Crystal record: Mg3Cd3Sn2O8 (Pmm2)

This crystal was derived from Mg3Cd3Zn2O8 (Pmm2; itself made from Mg3ZnO4 by substitution) by replacing Zn by Sn.

Method
We optimised the atoms and lattice with plane-wave PBE in VASP, keeping the symmetry.

Computing times, on virtual CPUs of a shared server
Method | k-points | One run
PBE (VASP) | 11×4×5 | 2.5 min on 6 CPUs
r2SCAN (VASP) | 11×4×5 | 8.3 min on 8 CPUs
One run is the wall time to compute the 16-atom cell from scratch, at fixed geometry with those k-points, plus any analysis of its bands, orbitals and charges, which differs between methods.

A machine-learned potential finds that this structure, once disturbed, distorts and gains at least 65 meV per atom.

Structure
The crystal is orthorhombic (Pmm2). Its primitive cell in fractional coordinates:
a, b, c = 3.304, 9.23, 6.907 Å; α, β, γ = 90°, 90°, 90°
O 0 0.7434 0.0302
O 0.5 0 0.2848
O 0 0.2566 0.0302
O 0.5 0.5 0.2691
O 0 0.7309 0.4603
O 0.5 0 0.8018
O 0 0.2691 0.4603
O 0.5 0.5 0.7052
Mg 0.5 0.2765 0.2521
Mg 0.5 0.7235 0.2521
Mg 0 0.5 0.4824
Sn 0 0 0.0144
Sn 0 0 0.4944
Cd 0 0.5 0.9924
Cd 0.5 0.2565 0.7351
Cd 0.5 0.7435 0.7351

Mg has 6 O at 2.07 to 2.56 Å; Cd has 6 O at 2.26 to 2.62 Å; Sn has 6 O at 2.20 to 2.69 Å.

Properties
Formation energy (eV/atom): PBE gives −1.505
Volume per atom (Å³): PBE gives 13.16

It has no band gap in PBE. The machine-learned potential SevenNet-l3i5 has no result, as it relaxes the crystal to another structure.